Relaxed structures: SnGe2SeTe2

In SnGe2SeTe2, every Sn atom was replaced by Mn, Fe or Pb. Each began in the structure of SnGe2SeTe2, and the atoms and the lattice relaxed within its symmetry.

SnGe2SeTe2 (Immm), unstable to distortion according to a learned potential, relaxed in r2SCAN (VASP):
{"group": "Immm", "cell": {"a": 4.235, "b": 5.979, "c": 12.713}, "sites": [["Ge", "4i", 0, 0, 0.3438], ["Se", "2d", 0, 0.5, 0], ["Sn", "2a", 0, 0, 0], ["Te", "4j", 0, 0.5, 0.3194]]}

MnGe2SeTe2 (Immm), spin-polarized, not the ground state, unstable to distortion according to a learned potential, relaxed in PBEsol (VASP):
{"group": "Immm", "cell": {"a": 4.04, "b": 5.79, "c": 12.059}, "sites": [["Ge", "4i", 0, 0, 0.344], ["Mn", "2a", 0, 0, 0], ["Se", "2d", 0, 0.5, 0], ["Te", "4j", 0, 0.5, 0.3376]]}

FeGe2SeTe2 (Immm), spin-polarized, not the ground state, unstable to distortion according to a learned potential, relaxed in PBEsol (VASP):
{"group": "Immm", "cell": {"a": 3.936, "b": 5.73, "c": 11.896}, "sites": [["Fe", "2a", 0, 0, 0], ["Ge", "4i", 0, 0, 0.3424], ["Se", "2d", 0, 0.5, 0], ["Te", "4j", 0, 0.5, 0.344]]}

PbGe2SeTe2 (Immm), unstable to distortion according to a learned potential, relaxed in PBEsol (VASP):
{"group": "Immm", "cell": {"a": 4.208, "b": 5.964, "c": 12.725}, "sites": [["Ge", "4i", 0, 0, 0.3465], ["Pb", "2a", 0, 0, 0], ["Se", "2d", 0, 0.5, 0], ["Te", "4j", 0, 0.5, 0.3136]]}
